Computed properties of Cd4ZnTe5 (I-4m2)

The starting structure is that of CdTe (F-43m), with 1/5 of the Cd replaced by Zn in one ordered arrangement.

How was it computed?
Our DFT code relaxed the cell in r2SCAN, with our DFT code's soft PAW datasets, plane waves to 500 eV, Gaussian smearing of 0.02 eV. That geometry also served for the hybrid HSE06 (VASP).

Computing times, on virtual CPUs of a shared AMD EPYC server
Method | k-points | One run
r2SCAN (our DFT code) | 5×5×5 | 98 s on 1 CPU
revTPSS (VASP) | 5×5×5 | not given
TASK (VASP) | 5×5×5 | not given
B1WC (VASP) | 3×3×3 | not given
HSE06 (VASP) | 3×3×3 | not given
One run is the wall time to compute the 10-atom cell from scratch, at fixed geometry with those k-points, plus any analysis of its bands, orbitals and charges, which differs between methods.

Spin-orbit coupling is left out of the properties listed below, though the crystal holds Te. For the thermal conductivity, force constants were fitted to randomly displaced supercells, with k-meshes of their own, for the phonons' Boltzmann equation with three-phonon, four-phonon and isotope scattering. The crystal is perfect, ordered and at its 0 K volume, and conduction and scattering by electrons are left out. With r2SCAN or PBEsol, half of about 90 measured crystals came within a fifth and nine in ten within a factor of 2, not counting the softest and most anharmonic, for which no value is given. A random alloy can conduct several times less than an ordered one, and tens of times less if its masses differ widely. A learned potential lacks long-range dipole forces, and is typically 10 to 25% from DFT.

Where are the atoms?
The crystal is tetragonal (I-4m2). Its primitive cell in POSCAR format:
Cd4ZnTe5
1.0
0 -4.5685 0
-4.5685 0 0
2.2843 -2.2843 -16.2203
Zn Cd Te
1 4 5
Direct
0 0 0
0.8015 0.1985 0.397
0.1985 0.8015 0.603
0.5955 0.4045 0.8089
0.4045 0.5955 0.1911
0.147 0.353 0.706
0.5438 0.9562 0.9123
0.9562 0.5438 0.0877
0.353 0.147 0.294
0.75 0.75 0.5

What does the calculation predict?
Property | r2SCAN | HSE06
Band gap (eV) | 1.22 | 1.60
Formation energy (eV/atom) | −0.556 | n/a
Volume per atom (Å³) | 33.85 | n/a
Mean lattice thermal conductivity at 300 K (W/(m K)) | 4.15 | n/a

In r2SCAN the gap is direct; the valence edge is mainly Te p; the conduction edge is mainly Cd s and Te s. Local-orbital rev-vdW-DF2 in the program CP2K disagrees on the band gap, giving 0.51 eV. LDA in the program VASP disagrees on the formation energy, giving −0.355 eV/atom.

What has been measured?
The measured band gap is 1.572 eV at 300 K (quoted by Su, 2020; on samples of about this composition whose sites are disordered), while HSE06 gives 1.60 eV.

What is known of its stability?
At 0 K, r2SCAN finds no imaginary vibration at the zone centre.